Relaxed structures: La2Pt3AgSi4

The amount of Ge in La2Pt3AgSi4 was varied, by putting it in place of one Si atom (site 1 of 3) in cells of 20 and 10 atoms. In each cell the atoms and the lattice relaxed.

La2Pt3AgSi4 (P-4m2), relaxed in PBEsol (our DFT code):
{"group": "P-4m2", "cell": {"a": 4.282, "c": 9.918}, "sites": [["Ag", "1b", 0.5, 0.5, 0], ["La", "2g", 0, 0.5, 0.2555], ["Pt", "1a", 0, 0, 0], ["Pt", "2g", 0, 0.5, 0.6171], ["Si", "1c", 0.5, 0.5, 0.5], ["Si", "1d", 0, 0, 0.5], ["Si", "2g", 0, 0.5, 0.8625]]}

La2Pt3AgSi4 (P-4m2), relaxed in vdW-DF3-opt2 (Quantum ESPRESSO):
{"group": "P-4m2", "cell": {"a": 4.318, "c": 9.959}, "sites": [["Ag", "1b", 0.5, 0.5, 0], ["La", "2g", 0, 0.5, 0.2549], ["Pt", "1a", 0, 0, 0], ["Pt", "2g", 0, 0.5, 0.6165], ["Si", "1c", 0.5, 0.5, 0.5], ["Si", "1d", 0, 0, 0.5], ["Si", "2g", 0, 0.5, 0.8623]]}

La2Pt3AgSi4 (P-4m2), relaxed in rVV10 (Quantum ESPRESSO):
{"group": "P-4m2", "cell": {"a": 4.371, "c": 10.073}, "sites": [["Ag", "1b", 0.5, 0.5, 0], ["La", "2g", 0, 0.5, 0.2546], ["Pt", "1a", 0, 0, 0], ["Pt", "2g", 0, 0.5, 0.6163], ["Si", "1c", 0.5, 0.5, 0.5], ["Si", "1d", 0, 0, 0.5], ["Si", "2g", 0, 0.5, 0.8622]]}

La2Pt3AgSi4 (P-4m2), relaxed in r2SCAN+SOC (our DFT code):
{"group": "P-4m2", "cell": {"a": 4.309, "c": 9.999}, "sites": [["Ag", "1b", 0.5, 0.5, 0], ["La", "2g", 0, 0.5, 0.2553], ["Pt", "1a", 0, 0, 0], ["Pt", "2g", 0, 0.5, 0.6164], ["Si", "1c", 0.5, 0.5, 0.5], ["Si", "1d", 0, 0, 0.5], ["Si", "2g", 0, 0.5, 0.8621]]}

La2Pt3AgSi4 (P-4m2), relaxed in HSE06 (our DFT code):
{"group": "P-4m2", "cell": {"a": 4.301, "c": 9.986}, "sites": [["Ag", "1b", 0.5, 0.5, 0], ["La", "2g", 0, 0.5, 0.2562], ["Pt", "1a", 0, 0, 0], ["Pt", "2g", 0, 0.5, 0.6157], ["Si", "1c", 0.5, 0.5, 0.5], ["Si", "1d", 0, 0, 0.5], ["Si", "2g", 0, 0.5, 0.8615]]}

La2Pt3AgSi4 (P-4m2), relaxed in vdW-DF-cx (SIESTA):
{"group": "P-4m2", "cell": {"a": 4.31, "c": 9.97}, "sites": [["Ag", "1b", 0.5, 0.5, 0], ["La", "2g", 0, 0.5, 0.2551], ["Pt", "1a", 0, 0, 0], ["Pt", "2g", 0, 0.5, 0.6178], ["Si", "1c", 0.5, 0.5, 0.5], ["Si", "1d", 0, 0, 0.5], ["Si", "2g", 0, 0.5, 0.863]]}

Ge substituting for Si (site 1 of 3) in La2Pt3AgSi4 (P-4m2), 12.5% Ge, relaxed in r2SCAN (our DFT code):
{"group": "I-42m", "cell": {"a": 6.138, "c": 19.93}, "sites": [["Ag", "4e", 0, 0, 0.2498], ["Ge", "2a", 0, 0, 0], ["La", "8i", 0.2492, 0.2492, 0.1229], ["Pt", "4d", 0, 0.5, 0.25], ["Pt", "8i", 0.2445, 0.2445, 0.4409], ["Si", "2b", 0, 0, 0.5], ["Si", "4c", 0, 0.5, 0], ["Si", "8i", 0.2494, 0.2494, 0.3179]]}

Ge substituting for Si (site 1 of 3) in La2Pt3AgSi4 (P-4m2), 12.5% Ge, relaxed in PBEsol (our DFT code):
{"group": "I-42m", "cell": {"a": 6.092, "c": 19.764}, "sites": [["Ag", "4e", 0, 0, 0.2498], ["Ge", "2a", 0, 0, 0], ["La", "8i", 0.2493, 0.2493, 0.1228], ["Pt", "4d", 0, 0.5, 0.25], ["Pt", "8i", 0.2447, 0.2447, 0.4404], ["Si", "2b", 0, 0, 0.5], ["Si", "4c", 0, 0.5, 0], ["Si", "8i", 0.2495, 0.2495, 0.3177]]}

Ge substituting for Si (site 1 of 3) in La2Pt3AgSi4 (P-4m2), 12.5% Ge, relaxed in vdW-DF3-opt2 (Quantum ESPRESSO):
{"group": "I-42m", "cell": {"a": 6.142, "c": 19.849}, "sites": [["Ag", "4e", 0, 0, 0.2499], ["Ge", "2a", 0, 0, 0], ["La", "8i", 0.249, 0.249, 0.123], ["Pt", "4d", 0, 0.5, 0.25], ["Pt", "8i", 0.2444, 0.2444, 0.4408], ["Si", "2b", 0, 0, 0.5], ["Si", "4c", 0, 0.5, 0], ["Si", "8i", 0.2495, 0.2495, 0.3179]]}

Ge substituting for Si (site 1 of 3) in La2Pt3AgSi4 (P-4m2), 12.5% Ge, relaxed in rVV10 (Quantum ESPRESSO):
{"group": "I-42m", "cell": {"a": 6.219, "c": 20.076}, "sites": [["Ag", "4e", 0, 0, 0.2499], ["Ge", "2a", 0, 0, 0], ["La", "8i", 0.249, 0.249, 0.1231], ["Pt", "4d", 0, 0.5, 0.25], ["Pt", "8i", 0.2442, 0.2442, 0.4408], ["Si", "2b", 0, 0, 0.5], ["Si", "4c", 0, 0.5, 0], ["Si", "8i", 0.2495, 0.2495, 0.318]]}

Ge substituting for Si (site 1 of 3) in La2Pt3AgSi4 (P-4m2), 12.5% Ge, relaxed in r2SCAN+SOC (our DFT code):
{"group": "I-42m", "cell": {"a": 6.133, "c": 19.908}, "sites": [["Ag", "4e", 0, 0, 0.2498], ["Ge", "2a", 0, 0, 0], ["La", "8i", 0.2493, 0.2493, 0.1228], ["Pt", "4d", 0, 0.5, 0.25], ["Pt", "8i", 0.2446, 0.2446, 0.4409], ["Si", "2b", 0, 0, 0.5], ["Si", "4c", 0, 0.5, 0], ["Si", "8i", 0.2495, 0.2495, 0.3179]]}

Ge substituting for Si (site 1 of 3) in La2Pt3AgSi4 (P-4m2), 12.5% Ge, relaxed in HSE06 (our DFT code):
{"group": "I-42m", "cell": {"a": 6.12, "c": 19.894}, "sites": [["Ag", "4e", 0, 0, 0.2498], ["Ge", "2a", 0, 0, 0], ["La", "8i", 0.2493, 0.2493, 0.1224], ["Pt", "4d", 0, 0.5, 0.25], ["Pt", "8i", 0.2447, 0.2447, 0.4412], ["Si", "2b", 0, 0, 0.5], ["Si", "4c", 0, 0.5, 0], ["Si", "8i", 0.2495, 0.2495, 0.3182]]}

Ge substituting for Si (site 1 of 3) in La2Pt3AgSi4 (P-4m2), 12.5% Ge, relaxed in vdW-DF-cx (SIESTA):
{"group": "I-42m", "cell": {"a": 6.131, "c": 19.881}, "sites": [["Ag", "4e", 0, 0, 0.2498], ["Ge", "2a", 0, 0, 0], ["La", "8i", 0.2491, 0.2491, 0.123], ["Pt", "4d", 0, 0.5, 0.25], ["Pt", "8i", 0.2443, 0.2443, 0.44], ["Si", "2b", 0, 0, 0.5], ["Si", "4c", 0, 0.5, 0], ["Si", "8i", 0.2495, 0.2495, 0.3175]]}

Ge substituting for Si (site 1 of 3) in La2Pt3AgSi4 (P-4m2), 25% Ge, relaxed in r2SCAN (our DFT code):
10
Lattice="4.349 0 0 0 4.349 0 0 0 9.9957" pbc="T T T"
Pt 0 0 0
Ag 2.175 2.175 0
Si 2.175 0 1.35
La 0 2.175 2.536
Pt 2.175 0 3.794
Si 0 0 4.998
Ge 2.175 2.175 4.998
Pt 0 2.175 6.202
La 2.175 0 7.46
Si 0 2.175 8.645

Ge substituting for Si (site 1 of 3) in La2Pt3AgSi4 (P-4m2), 25% Ge, relaxed in PBEsol (our DFT code):
10
Lattice="4.3139 0 0 0 4.3139 0 0 0 9.9243" pbc="T T T"
Pt 0 0 0
Ag 2.157 2.157 0
Si 2.157 0 1.338
La 0 2.157 2.52
Pt 2.157 0 3.754
Si 0 0 4.962
Ge 2.157 2.157 4.962
Pt 0 2.157 6.17
La 2.157 0 7.404
Si 0 2.157 8.586

Ge substituting for Si (site 1 of 3) in La2Pt3AgSi4 (P-4m2), 25% Ge, relaxed in vdW-DF3-opt2 (Quantum ESPRESSO):
10
Lattice="4.3491 0 0 0 4.3491 0 0 0 9.9692" pbc="T T T"
Pt 0 0 0
Ag 2.175 2.175 0
Si 2.175 0 1.345
La 0 2.175 2.528
Pt 2.175 0 3.77
Si 0 0 4.985
Ge 2.175 2.175 4.985
Pt 0 2.175 6.199
La 2.175 0 7.441
Si 0 2.175 8.624

Ge substituting for Si (site 1 of 3) in La2Pt3AgSi4 (P-4m2), 25% Ge, relaxed in rVV10 (Quantum ESPRESSO):
10
Lattice="4.404 0 0 0 4.404 0 0 0 10.0888" pbc="T T T"
Pt 0 0 0
Ag 2.202 2.202 0
Si 2.202 0 1.361
La 0 2.202 2.553
Pt 2.202 0 3.813
Si 0 0 5.044
Ge 2.202 2.202 5.044
Pt 0 2.202 6.276
La 2.202 0 7.536
Si 0 2.202 8.728

Ge substituting for Si (site 1 of 3) in La2Pt3AgSi4 (P-4m2), 25% Ge, relaxed in r2SCAN+SOC (our DFT code):
10
Lattice="4.3433 0 0 0 4.3433 0 0 0 9.9953" pbc="T T T"
Pt 0 0 0
Ag 2.172 2.172 0
Si 2.172 0 1.355
La 0 2.172 2.536
Pt 2.172 0 3.794
Si 0 0 4.998
Ge 2.172 2.172 4.998
Pt 0 2.172 6.202
La 2.172 0 7.459
Si 0 2.172 8.64

Ge substituting for Si (site 1 of 3) in La2Pt3AgSi4 (P-4m2), 25% Ge, relaxed in HSE06 (our DFT code):
10
Lattice="4.3358 0 0 0 4.3358 0 0 0 9.9838" pbc="T T T"
Pt 0 0 0
Ag 2.168 2.168 0
Si 2.168 0 1.354
La 0 2.168 2.541
Pt 2.168 0 3.794
Si 0 0 4.992
Ge 2.168 2.168 4.992
Pt 0 2.168 6.19
La 2.168 0 7.443
Si 0 2.168 8.63

Ge substituting for Si (site 1 of 3) in La2Pt3AgSi4 (P-4m2), 25% Ge, relaxed in vdW-DF-cx (SIESTA):
10
Lattice="4.3405 0 0 0 4.3405 0 0 0 9.9942" pbc="T T T"
Pt 0 0 0
Ag 2.17 2.17 0
Si 2.17 0 1.341
La 0 2.17 2.532
Pt 2.17 0 3.764
Si 0 0 4.997
Ge 2.17 2.17 4.997
Pt 0 2.17 6.23
La 2.17 0 7.463
Si 0 2.17 8.654
